Relaxed structures: HfN

One point defect at a time was put into strained HfN: N vacancy; Hf vacancy; O interstitial. The perfect cell has 32 atoms. Its lattice was held, and the atoms relaxed.

HfN (I4/mmm), under +0.75% of biaxial strain in the (001) plane, relaxed in PBE:
{"group": "I4/mmm", "cell": {"a": 3.24, "c": 4.535}, "sites": [["Hf", "2a", 0, 0, 0], ["N", "2b", 0, 0, 0.5]]}

HfN (I4/mmm), under +0.75% of biaxial strain in the (001) plane, relaxed in r2SCAN:
{"group": "I4/mmm", "cell": {"a": 3.24, "c": 4.504}, "sites": [["Hf", "2a", 0, 0, 0], ["N", "2b", 0, 0, 0.5]]}

A neutral N vacancy in HfN (I4/mmm), under +0.75% of biaxial strain in the (001) plane, 32-atom cell, relaxed in PBE:
{"group": "I4/mmm", "cell": {"a": 9.164, "c": 9.07}, "sites": [["Hf", "4d", 0, 0.5, 0.25], ["Hf", "4e", 0, 0, 0.2522], ["Hf", "8f", 0.25, 0.25, 0.25], ["Hf", "8i", 0, 0.2498, 0], ["Hf", "8j", 0, 0.2493, 0.5], ["N", "2a", 0, 0, 0], ["N", "4c", 0, 0.5, 0], ["N", "8h", 0.2475, 0.2475, 0], ["N", "16n", 0, 0.2524, 0.2479]]}

A neutral N vacancy in HfN (I4/mmm), under +0.75% of biaxial strain in the (001) plane, 32-atom cell, relaxed in r2SCAN:
{"group": "I4/mmm", "cell": {"a": 9.164, "c": 9.008}, "sites": [["Hf", "4d", 0, 0.5, 0.25], ["Hf", "4e", 0, 0, 0.2558], ["Hf", "8f", 0.25, 0.25, 0.25], ["Hf", "8i", 0, 0.2497, 0], ["Hf", "8j", 0, 0.2458, 0.5], ["N", "2a", 0, 0, 0], ["N", "4c", 0, 0.5, 0], ["N", "8h", 0.2461, 0.2461, 0], ["N", "16n", 0, 0.2538, 0.2468]]}

A neutral Hf vacancy in HfN (I4/mmm), under +0.75% of biaxial strain in the (001) plane, 32-atom cell, relaxed in PBE:
{"group": "I4/mmm", "cell": {"a": 9.164, "c": 9.07}, "sites": [["Hf", "2b", 0, 0, 0.5], ["Hf", "4c", 0, 0.5, 0], ["Hf", "8h", 0.2461, 0.2461, 0], ["Hf", "16n", 0, 0.2455, 0.246], ["N", "4d", 0, 0.5, 0.25], ["N", "4e", 0, 0, 0.2553], ["N", "8f", 0.25, 0.25, 0.25], ["N", "8i", 0, 0.2572, 0], ["N", "8j", 0, 0.25, 0.5]]}

A neutral Hf vacancy in HfN (I4/mmm), under +0.75% of biaxial strain in the (001) plane, 32-atom cell, relaxed in r2SCAN:
{"group": "I4/mmm", "cell": {"a": 9.164, "c": 9.008}, "sites": [["Hf", "2b", 0, 0, 0.5], ["Hf", "4c", 0, 0.5, 0], ["Hf", "8h", 0.2462, 0.2462, 0], ["Hf", "16n", 0, 0.2449, 0.246], ["N", "4d", 0, 0.5, 0.25], ["N", "4e", 0, 0, 0.2552], ["N", "8f", 0.25, 0.25, 0.25], ["N", "8i", 0, 0.2587, 0], ["N", "8j", 0, 0.2501, 0.5]]}

A neutral O interstitial in HfN (I4/mmm), under +0.75% of biaxial strain in the (001) plane, 32-atom cell, relaxed in PBE:
{"group": "I-42m", "cell": {"a": 9.164, "c": 9.07}, "sites": [["Hf", "8i", 0.1253, 0.1253, 0.6222], ["Hf", "8i", 0.1284, 0.1284, 0.1261], ["Hf", "16j", 0.1206, 0.3743, 0.3743], ["N", "8i", 0.1242, 0.1242, 0.3701], ["N", "8i", 0.1451, 0.1451, 0.8578], ["N", "16j", 0.1244, 0.3698, 0.1242], ["O", "2a", 0, 0, 0]]}

A neutral O interstitial in HfN (I4/mmm), under +0.75% of biaxial strain in the (001) plane, 32-atom cell, relaxed in r2SCAN:
{"group": "I-42m", "cell": {"a": 9.164, "c": 9.008}, "sites": [["Hf", "8i", 0.1251, 0.1251, 0.6225], ["Hf", "8i", 0.1284, 0.1284, 0.1251], ["Hf", "16j", 0.1198, 0.3746, 0.3742], ["N", "8i", 0.1243, 0.1243, 0.3697], ["N", "8i", 0.1465, 0.1465, 0.8583], ["N", "16j", 0.1249, 0.3687, 0.1242], ["O", "2a", 0, 0, 0]]}
